Pb2YNbO6 (Fm-3m)

Pb2YNbO6 was modelled from Ba2LaNbO6 (Fm-3m) by replacing Ba by Pb, then replacing La by Y.

The geometry is from PBEsol (our DFT code, 420 eV cutoff) under symmetry constraints. Single-point runs followed with SCAN (VASP). Values from the machine-learned potential MACE-MPA-0 follow a separate relaxation.

Computing times, on virtual CPUs of a shared Intel Xeon (Granite Rapids) server
Method | k-points | One run
PBEsol (our DFT code) | 5×5×5 | 20 s on 1 CPU
SCAN (VASP) | 5×5×5 | not given
MACE-MPA-0 | n/a | under 1 s on 1 CPU
One run is the wall time to compute the 10-atom cell from scratch, at fixed geometry with those k-points, plus any analysis of its bands, orbitals and charges, which differs between methods.

A machine-learned potential finds that this structure, once disturbed, distorts and gains at least 78 meV per atom. Spin-orbit coupling is left out of the properties listed below, though the crystal holds Pb.

{"space_group": "Fm-3m (No. 225)", "abc_angstrom": [8.33, 8.33, 8.33], "angles": [90, 90, 90], "sites": [["O", "24e", 0, 0, 0.263], ["Nb", "4b", 0, 0, 0.5], ["Pb", "8c", 0.25, 0.25, 0.25], ["Y", "4a", 0, 0, 0]]}

Y has 6 O at 2.19 Å; Nb has 6 O at 1.97 Å.

Property | Method and value
Band gap (eV) | PBEsol gives 2.22, SCAN gives 2.57
Formation energy (eV/atom) | PBEsol gives −2.278, MACE-MPA-0 gives −2.333
Volume per atom (Å³) | PBEsol gives 14.45, MACE-MPA-0 gives 15.16
Harmonic-mean electron mass (m_e) | PBEsol gives 0.272, SCAN gives 0.289
Highest TO phonon at Γ (cm⁻¹) | PBEsol gives 837, MACE-MPA-0 gives 805

In PBEsol the gap is direct; the valence edge is mainly O p; the conduction edge is mainly Pb p.

At 0 K, PBEsol finds it unstable, with imaginary vibration at the zone centre (down to 196i cm⁻¹).